Tetragonal GdOH from first principles

This crystal was derived from GdSF (P4/nmm) by replacing S by O, then replacing F by H.

PBEsol: plane-wave DFT (our DFT code), gave the structure
HSE06: hybrid DFT (our DFT code), relaxed for itself
LDA+U: plane-wave DFT (VASP; U = 6 eV on Gd f), relaxed for itself

Computing times, on virtual CPUs of a shared AMD EPYC server
Method | k-points | One run
PBEsol (our DFT code) | 8×8×5 | 26 s on 1 CPU
LDA+U (VASP) | 8×8×5 | not given
r2SCAN (our DFT code) | 8×8×5 | 25 s on 1 CPU
TASK (VASP) | 8×8×5 | not given
DD-RSH-CAM (our DFT code) | 5×5×3 | 66 s on 1 CPU
HSE06 (our DFT code) | 5×5×3 | 46 s on 1 CPU
One run is the wall time to compute the 6-atom cell from scratch, at fixed geometry with those k-points, plus any analysis of its bands, orbitals and charges, which differs between methods. One run of DD-RSH-CAM (our DFT code) leaves out the run for its permittivity. Semilocal runs correct the energies, forces and stresses of HSE06 (our DFT code) for a coarse k-mesh, and a single run's time leaves them out.

PBEsol: Without U the 4f levels lie too near the Fermi level. HSE06: An open 4f shell can settle in one of several states, which need not be the lowest. LDA+U: An open 4f shell can settle in one of several states. The HSE06 k-mesh is coarse, which can put its gap about 0.05 eV off. Bulk GdOH was computed with parallel spins. At its relaxed geometry under PBEsol, the lower of two antiparallel starts ends within 15 meV per magnetic atom, so the true order is left open.

Property | Method and value
Band gap (eV) | PBEsol gives 1.07, HSE06 gives 2.43, LDA+U gives 0.94
Formation energy (eV/atom) | PBEsol gives −2.298, HSE06 gives −2.273
Spin moment per atom (μB) | PBEsol gives 2.33, HSE06 gives 2.33, LDA+U gives 2.33
Volume per atom (Å³) | PBEsol gives 11.01, HSE06 gives 11.31, LDA+U gives 10.85
Bulk modulus (GPa) | PBEsol gives 141, HSE06 gives 138
Harmonic-mean electron mass (m_e) | PBEsol gives 0.366, HSE06 gives 0.391, LDA+U gives 0.378

In PBEsol the conduction edge is mainly Gd d.

A sample of this composition has been made, with a cell that fits Fm-3m (quoted by Zapp et al., 2021).

At 0 K, PBEsol finds no imaginary vibration at the zone centre.

{"space_group": "P4/nmm (No. 129, origin choice 1)", "abc_angstrom": [3.322, 3.322, 5.986], "angles": [90, 90, 90], "sites": [["H", "2a", 0, 0, 0], ["O", "2c", 0, 0.5, 0.3516], ["Gd", "2c", 0.5, 0, 0.2601]]}